Magnetic moments of Tb2Co2In (P4/mbm)

The starting structure is that of Pr2Pd2Cd (P4/mbm), with Pr replaced by Tb, Pd replaced by Co, and Cd replaced by In.

VASP relaxed the atoms and the lattice in PBE, with PBE PAW potentials (Co, In_d, Tb_3), a 520 eV cutoff, Gaussian smearing of 0.1 eV and 4×4×7 k-points along the computed cell's own vectors. The spins are collinear and spin–orbit coupling is left out, so no moment has an orbital part. An atom's moment is the part within a sphere round it, so the atoms' moments needn't add up to the cell's. In a test, such moments on V to Ni lay typically 0.2 to 0.4 μB from measured ordered moments. In a test, a search of spin orders like the one below ended with antiparallel spins for three in four known antiferromagnets, and with parallel ones for seven in eight ferromagnets.

Computing times, on virtual CPUs of a shared Intel Xeon server
Method | k-points | Work | Runs | Total CPU time
PBE (VASP) | 4×4×7 | 1 cell of 10 atoms, relaxed | 6 | 10 h
A total includes any relaxation, mostly from another method's geometry, and further runs for band edges, spin states, other properties or references, whose cells and meshes can differ.

The 4f electrons of Tb are frozen in the core, as in Tb³⁺, so no computed moment includes theirs. By Hund's rules the free ion has 9 μB, from spin and orbit together, and a crystal's field can lower that. The PBE formation energy is against the pure elements, each relaxed by the same method, and has no fitted corrections. In a test on known compounds, such values lay typically 0.05 eV per atom from measured enthalpies, and over 0.18 in one case of ten. It doesn't show whether the crystal is stable against other compounds.

The crystal is tetragonal, P4/mbm (No. 127), with a = 7.118 Å, c = 3.963 Å. These and the sites are of the conventional cell, and the computed one has 10 atoms.

Element | Site | Position | Spin moment in PBE, without the 4f electrons of Tb (μB)
Co | 4g | 0.1117, 0.3883, 0 | 0.59
In | 2a | 0, 0, 0 | −0.02
Tb | 4h | 0.3204, 0.1796, 1/2 | −0.11

Property | Method and value
Net spin moment of the 10-atom cell, without the 4f electrons of Tb | PBE gives 1.75 μB
Formation energy | PBE gives −0.279 eV/atom
Volume | PBE gives 20.08 Å³ per atom

In PBE the state given has parallel spins, and no gap or one of under 0.1 eV. Its spins started with sizes of 2.5 μB on Co. The crystal was first relaxed from a start with parallel spins, and two other patterns of signs were then tried at that geometry. The first state is the one given. The nearest other had antiparallel spins that cancel, and lay within 1 meV per atom of Co of it, above or below. So small a difference leaves the true order open. The relaxation kept the symmetry of the atoms and their starting spins. Any distortions of under 0.02 Å were then averaged out.